Relaxed structures: MgRuCoSi

Films of MgRuCoSi with (110) faces were cut to different thicknesses. Each has the bulk's composition, and bare surfaces. The in-plane lattice was held at the bulk's, and all atoms relaxed.

The (110) surface of MgRuCoSi (F-43m), 6.2 Å film, relaxed in r2SCAN:
12
Lattice="5.8074 0 0 0 4.1065 0 0 0 17.1008" pbc="T T F"
Mg 2.981 2.053 6
Ru 1.398 0 6.562
Co 4.427 0 6.637
Si 5.798 2.053 6.663
Si 2.846 0 8.55
Mg 5.801 0 8.55
Co 1.495 2.053 8.55
Ru 4.203 2.053 8.55
Si 5.798 2.053 10.438
Ru 1.398 0 10.539
Co 4.427 0 10.464
Mg 2.981 2.053 11.101

The (110) surface of MgRuCoSi (F-43m), 6.2 Å film, relaxed in PBEsol:
12
Lattice="5.7995 0 0 0 4.1008 0 0 0 17.1008" pbc="T T F"
Mg 2.983 2.05 5.947
Ru 1.401 0 6.566
Co 4.409 0 6.656
Si 5.794 2.05 6.663
Si 2.835 0 8.55
Mg 5.798 0 8.55
Co 1.507 2.05 8.55
Ru 4.18 2.05 8.55
Co 4.409 0 10.445
Si 5.794 2.05 10.438
Ru 1.401 0 10.535
Mg 2.983 2.05 11.154

The (110) surface of MgRuCoSi (F-43m), 8.2 Å film, relaxed in r2SCAN:
16
Lattice="5.8074 0 0 0 4.1065 0 0 0 19.1512" pbc="T T F"
Mg 2.996 2.053 5.924
Ru 1.418 0 6.583
Co 4.47 0 6.618
Si 0.037 2.053 6.61
Co 1.436 2.053 8.533
Ru 4.247 2.053 8.457
Si 2.842 0 8.554
Mg 5.783 0 8.63
Mg 2.88 2.053 10.522
Co 4.34 0 10.619
Si 5.746 2.053 10.597
Ru 1.343 0 10.694
Si 2.941 0 12.542
Co 1.567 2.053 12.534
Ru 4.322 2.053 12.568
Mg 0.092 0 13.227

The (110) surface of MgRuCoSi (F-43m), 8.2 Å film, relaxed in PBEsol:
16
Lattice="5.7995 0 0 0 4.1008 0 0 0 19.1512" pbc="T T F"
Mg 2.996 2.05 5.871
Ru 1.425 0 6.597
Co 4.453 0 6.641
Si 0.047 2.05 6.599
Ru 4.232 2.05 8.43
Co 1.438 2.05 8.526
Si 2.83 0 8.575
Mg 5.778 0 8.643
Mg 2.879 2.05 10.509
Co 4.337 0 10.625
Si 5.73 2.05 10.576
Ru 1.332 0 10.721
Co 1.553 2.05 12.51
Si 2.946 0 12.552
Ru 4.324 2.05 12.554
Mg 0.096 0 13.28

The (110) surface of MgRuCoSi (F-43m), 10.3 Å film, relaxed in r2SCAN:
20
Lattice="5.8074 0 0 0 4.1065 0 0 0 21.2017" pbc="T T F"
Mg 2.989 2.053 5.987
Ru 1.39 0 6.554
Co 4.461 0 6.627
Si 0.027 2.053 6.64
Si 2.868 0 8.5
Co 1.472 2.053 8.521
Ru 4.267 2.053 8.494
Mg 5.794 0 8.631
Ru 1.465 0 10.601
Co 4.314 0 10.601
Mg 2.895 2.053 10.601
Si 5.765 2.053 10.601
Mg 5.794 0 12.57
Si 2.868 0 12.702
Co 1.472 2.053 12.681
Ru 4.267 2.053 12.707
Ru 1.39 0 14.648
Co 4.461 0 14.575
Si 0.027 2.053 14.562
Mg 2.989 2.053 15.215

The (110) surface of MgRuCoSi (F-43m), 10.3 Å film, relaxed in PBEsol:
20
Lattice="5.7995 0 0 0 4.1008 0 0 0 21.2017" pbc="T T F"
Mg 2.989 2.05 5.931
Ru 1.394 0 6.568
Co 4.45 0 6.643
Si 0.034 2.05 6.633
Si 2.86 0 8.51
Co 1.475 2.05 8.523
Ru 4.251 2.05 8.48
Mg 5.784 0 8.639
Ru 1.464 0 10.601
Co 4.306 0 10.601
Mg 2.897 2.05 10.601
Si 5.755 2.05 10.601
Mg 5.784 0 12.563
Si 2.86 0 12.691
Co 1.475 2.05 12.679
Ru 4.251 2.05 12.722
Ru 1.394 0 14.634
Co 4.45 0 14.558
Si 0.034 2.05 14.568
Mg 2.989 2.05 15.271

The (110) surface of MgRuCoSi (F-43m), 12.3 Å film, relaxed in r2SCAN:
24
Lattice="5.8074 0 0 0 4.1065 0 0 0 23.2521" pbc="T T F"
Mg 2.996 2.053 5.971
Ru 1.403 0 6.564
Co 4.469 0 6.623
Si 0.032 2.053 6.628
Si 2.869 0 8.52
Co 1.472 2.053 8.517
Ru 4.267 2.053 8.484
Mg 5.797 0 8.63
Ru 1.449 0 10.62
Co 4.327 0 10.607
Mg 2.889 2.053 10.593
Si 5.779 2.053 10.566
Co 1.424 2.053 12.645
Ru 4.352 2.053 12.632
Si 2.875 0 12.686
Mg 5.793 0 12.659
Mg 2.893 2.053 14.622
Co 4.375 0 14.735
Si 5.773 2.053 14.732
Ru 1.363 0 14.768
Si 2.935 0 16.624
Co 1.566 2.053 16.629
Ru 4.307 2.053 16.688
Mg 0.092 0 17.281

The (110) surface of MgRuCoSi (F-43m), 12.3 Å film, relaxed in PBEsol:
24
Lattice="5.7995 0 0 0 4.1008 0 0 0 23.2521" pbc="T T F"
Mg 2.996 2.05 5.912
Ru 1.41 0 6.581
Co 4.455 0 6.643
Si 0.04 2.05 6.621
Si 2.86 0 8.537
Co 1.475 2.05 8.516
Ru 4.25 2.05 8.465
Mg 5.787 0 8.642
Ru 1.446 0 10.631
Co 4.321 0 10.615
Mg 2.888 2.05 10.584
Si 5.768 2.05 10.558
Co 1.422 2.05 12.637
Ru 4.346 2.05 12.621
Si 2.869 0 12.694
Mg 5.787 0 12.668
Mg 2.887 2.05 14.61
Co 4.374 0 14.736
Si 5.76 2.05 14.715
Ru 1.35 0 14.787
Si 2.94 0 16.631
Co 1.555 2.05 16.609
Ru 4.31 2.05 16.671
Mg 0.096 0 17.34
